Crystal record: Mn2AuGe (P4/mmm)

Mn2AuGe was modelled from Mn2AuGa (P4/mmm; itself made from MnZn by substitution) by replacing Ga by Ge.

How was it computed?
VASP relaxed the cell in PBE, with PBE PAW potentials (Mn_pv, Ge_d, Au), a 500 eV cutoff, Gaussian smearing of 0.1 eV.

Computing times, on virtual CPUs of a shared server
Method | k-points | One run
PBE (VASP) | 8×8×7 | 2.1 min on 6 CPUs
One run is the wall time to compute the 8-atom cell from scratch, at fixed geometry with those k-points, plus any analysis of its bands, orbitals and charges, which differs between methods.

A machine-learned potential finds that this structure, once disturbed, distorts and gains at least 24 meV per atom. The density of states is a broadened average over interpolated bands, and can be 20% or more from the value at the Fermi level itself. The formation energy's elemental references include antiferromagnetic fcc Mn. Bulk Mn2AuGe was computed with one antiparallel order, which can lower its symmetry. At its relaxed geometry under PBE, the parallel order ends about 35 meV per magnetic atom higher, and no other order was tried.

What does the calculation predict?
Property | PBE
Formation energy (eV/atom) | 0.048
Volume per atom (Å³) | 15.67
Density of states within 0.4 eV of E_F (states/eV per atom) | 0.77

It has no band gap in PBE, and the states at the Fermi level are mainly Mn d. The machine-learned potential MACE-MPA-0 has no result, as it relaxes the crystal to another structure.

What is known of its stability?
In PBE it is unstable against its elements.

Where are the atoms?
The crystal is tetragonal, P4/mmm (No. 123), with a = 3.244 Å, c = 5.957 Å. Its sites are Mn 2g (0, 0, 0.238); Ge 1c (1/2, 1/2, 0); Au 1d (1/2, 1/2, 1/2).